Hg6ZnCd5Se4Te8 (Fmm2)

This crystal was derived from Hg3Zn3Se2Te4 (Pmm2; itself made from HgTe by substitution) by replacing 83.3% of the Zn by Cd in an ordered pattern.

How was it computed?
The geometry is from r2SCAN (VASP, 450 eV cutoff) under symmetry constraints. Single-point runs followed with the hybrid HSE06 (VASP). Values from PBEsol (VASP) follow a separate relaxation.

Computing times, on virtual CPUs of a shared AMD EPYC server
Method | k-points | One run
r2SCAN (VASP) | 3×3×3 | 7.5 min on 16 CPUs
PBEsol (VASP) | 3×3×3 | 3.9 min on 6 CPUs
HSE06 (VASP) | 2×2×2 | 13 min on 16 CPUs
One run is the wall time to compute the 24-atom cell from scratch, at fixed geometry with those k-points, plus any analysis of its bands, orbitals and charges, which differs between methods.

Spin-orbit coupling is left out of the properties listed below, though the crystal holds Hg and Te.

Where are the atoms?
data_Hg6ZnCd5Se4Te8
_symmetry_space_group_name_H-M 'Fmm2'
_symmetry_Int_Tables_number 42
_cell_length_a 9.066
_cell_length_b 9.083
_cell_length_c 38.014
_cell_angle_alpha 90
_cell_angle_beta 90
_cell_angle_gamma 90
loop_
_atom_site_label
_atom_site_fract_x
_atom_site_fract_y
_atom_site_fract_z
Cd1 0 0 0.0006
Cd2 0 0 0.5023
Cd3 0 0 0.1747
Zn1 0 0 0.6755
Cd4 0.25 0.25 0.2472
Se1 0.2632 0 0.2095
Se2 0 0.2457 0.2847
Te1 0 0.2621 0.1348
Te2 0.2542 0 0.368
Te3 0 0.2481 0.4571
Te4 0.2476 0 0.0457
Hg1 0.25 0.25 0.0904
Hg2 0 0 0.326
Hg3 0 0 0.8217
Hg4 0.25 0.25 0.4124

Zn has 2 Se at 2.50 and 2 Te at 2.66 Å.

What does the calculation predict?
Property | r2SCAN | HSE06 | PBEsol
Band gap (eV) | 0.10 | 0.50 | 0.00
Formation energy (eV/atom) | −0.416 | n/a | −0.301
Volume per atom (Å³) | 32.61 | n/a | 31.80

The r2SCAN gap is so narrow that the bands may be crossed or inverted.

What is known of its stability?
At 0 K, the machine-learned potential PET-MAD-S 1.6 finds no imaginary vibration at the zone centre.